Relaxed structures: HfTi2N3

In HfTi2N3, a fraction x of the Hf atoms was replaced by Zr. Every composition used one cell of 12 atoms with 2 of these sites, and the atoms and the lattice relaxed.

HfTi2N3 (C2/m), relaxed in WC (SIESTA):
{"group": "C2/m", "cell": {"a": 9.678, "b": 4.339, "c": 6.137, "beta": 108.23}, "sites": [["Hf", "4i", 0.1677, 0.5, 0.0897], ["N", "4i", 0.0019, 0.5, 0.745], ["N", "4i", 0.1642, 0, 0.085], ["N", "4i", 0.1656, 0, 0.5791], ["Ti", "4i", 0.0051, 0, 0.2652], ["Ti", "4i", 0.1616, 0.5, 0.5773]]}

HfZrTi4N6 (Cm), relaxed in PBEsol (Quantum ESPRESSO):
{"group": "Cm", "cell": {"a": 9.659, "b": 4.339, "c": 6.122, "beta": 108.27}, "sites": [["Hf", "2a", 0.3326, 0, 0.9113], ["N", "2a", 0.1642, 0, 0.085], ["N", "2a", 0.1654, 0, 0.5791], ["N", "2a", 0.3368, 0.5, 0.425], ["N", "2a", 0.3379, 0.5, 0.9127], ["N", "2a", 0.4962, 0, 0.2576], ["N", "2a", 0.4998, 0, 0.7409], ["Ti", "2a", 0.0051, 0, 0.2636], ["Ti", "2a", 0.1616, 0.5, 0.577], ["Ti", "2a", 0.3367, 0, 0.4215], ["Ti", "2a", 0.4959, 0.5, 0.736], ["Zr", "2a", 0.1678, 0.5, 0.0903]]}

HfZrTi4N6 (Cm), relaxed in WC (SIESTA):
{"group": "Cm", "cell": {"a": 9.695, "b": 4.355, "c": 6.145, "beta": 108.26}, "sites": [["Hf", "2a", 0.3325, 0, 0.9113], ["N", "2a", 0.1643, 0, 0.0848], ["N", "2a", 0.1655, 0, 0.5793], ["N", "2a", 0.3366, 0.5, 0.4248], ["N", "2a", 0.3379, 0.5, 0.9129], ["N", "2a", 0.4961, 0, 0.2572], ["N", "2a", 0.4999, 0, 0.7413], ["Ti", "2a", 0.0051, 0, 0.2636], ["Ti", "2a", 0.1616, 0.5, 0.577], ["Ti", "2a", 0.3368, 0, 0.4217], ["Ti", "2a", 0.4958, 0.5, 0.7358], ["Zr", "2a", 0.1679, 0.5, 0.0902]]}

ZrTi2N3 (C2/m), relaxed in r2SCAN (VASP):
{"group": "C2/m", "cell": {"a": 9.758, "b": 4.386, "c": 6.186, "beta": 108.25}, "sites": [["N", "4i", 0.0019, 0.5, 0.7405], ["N", "4i", 0.1627, 0, 0.0868], ["N", "4i", 0.1637, 0, 0.5761], ["Ti", "4i", 0.0057, 0, 0.2642], ["Ti", "4i", 0.1615, 0.5, 0.5776], ["Zr", "4i", 0.1679, 0.5, 0.09]]}

ZrTi2N3 (C2/m), relaxed in PBEsol (Quantum ESPRESSO):
{"group": "C2/m", "cell": {"a": 9.673, "b": 4.354, "c": 6.132, "beta": 108.31}, "sites": [["N", "4i", 0.0017, 0.5, 0.7387], ["N", "4i", 0.1622, 0, 0.0874], ["N", "4i", 0.1633, 0, 0.5752], ["Ti", "4i", 0.0042, 0, 0.2626], ["Ti", "4i", 0.163, 0.5, 0.5782], ["Zr", "4i", 0.1676, 0.5, 0.089]]}

ZrTi2N3 (C2/m), relaxed in WC (SIESTA):
{"group": "C2/m", "cell": {"a": 9.711, "b": 4.369, "c": 6.156, "beta": 108.3}, "sites": [["N", "4i", 0.0018, 0.5, 0.7391], ["N", "4i", 0.1622, 0, 0.0872], ["N", "4i", 0.1634, 0, 0.5754], ["Ti", "4i", 0.0043, 0, 0.2628], ["Ti", "4i", 0.1629, 0.5, 0.5781], ["Zr", "4i", 0.1676, 0.5, 0.0891]]}
